Crystal record: Zn4Pt2InAl (P-6m2)

Zn4Pt2InAl was derived from Mg4Pt2InAl (P-6m2) by replacing Mg by Zn.

Method
r2SCAN: meta-GGA DFT (our DFT code), gave the structure
HSE06: hybrid DFT (our DFT code), relaxed for itself
PBEsol: plane-wave DFT (our DFT code), relaxed for itself
PET-OMAD-S: machine-learned potential, relaxed for itself

Computing times, on virtual CPUs of a shared AMD EPYC server
Method | k-points | One run
r2SCAN (our DFT code) | 9×9×4 | 63 s on 1 CPU
r2SCAN (GPAW) | 9×9×4 | not given
PBEsol (our DFT code) | 9×9×4 | 35 s on 1 CPU
r2SCAN+SOC (our DFT code) | 9×9×4 | 2 min on 1 CPU
HSE06 (our DFT code) | 7×7×3 | 2 min on 2 CPUs
PET-OMAD-S | n/a | under 1 s on 1 CPU
One run is the wall time to compute the 8-atom cell from scratch, at fixed geometry with those k-points, plus any analysis of its bands, orbitals and charges, which differs between methods.

A machine-learned potential finds that this structure, once disturbed, distorts and gains at least 33 meV per atom. HSE06 tends to make a metal's bands too wide and its moments too large, so a GGA is often nearer to measurement. The density of states is a broadened average over interpolated bands, and can be 20% or more from the value at the Fermi level itself.

Structure
The crystal is hexagonal (P-6m2). Its primitive cell in extended XYZ format, in Å:
8
Lattice="4.381 0 0 -2.1905 3.794 0 0 0 7.9504" pbc="T T T"
Zn 0 0 2.622
Zn 0 0 5.329
Zn 0 2.529 1.419
Zn 0 2.529 6.531
Al 2.19 1.265 3.975
In 2.19 1.265 0
Pt 0 0 0
Pt 0 2.529 3.975

Properties
Formation energy (eV/atom): r2SCAN gives −0.416, HSE06 gives −0.496, PBEsol gives −0.356, PET-OMAD-S gives −0.367
Volume per atom (Å³): r2SCAN gives 16.52, HSE06 gives 16.73, PBEsol gives 16.30, PET-OMAD-S gives 16.28
Bulk modulus (GPa): HSE06 gives 119, PBEsol gives 126, PET-OMAD-S gives 122
Density of states at E_F (states/eV per atom): r2SCAN gives 0.23, HSE06 gives 0.19, PBEsol gives 0.24
Shear modulus (GPa): PBEsol gives 29, PET-OMAD-S gives 29
Debye temperature from elasticity (K): PBEsol gives 227, PET-OMAD-S gives 224

It has no band gap in r2SCAN. It has none in HSE06 either.

Stability
At 0 K, PBEsol finds no imaginary vibration at the zone centre, though PET-OMAD-S finds it unstable, with imaginary vibration in a supercell of 32 atoms (down to 42i cm⁻¹).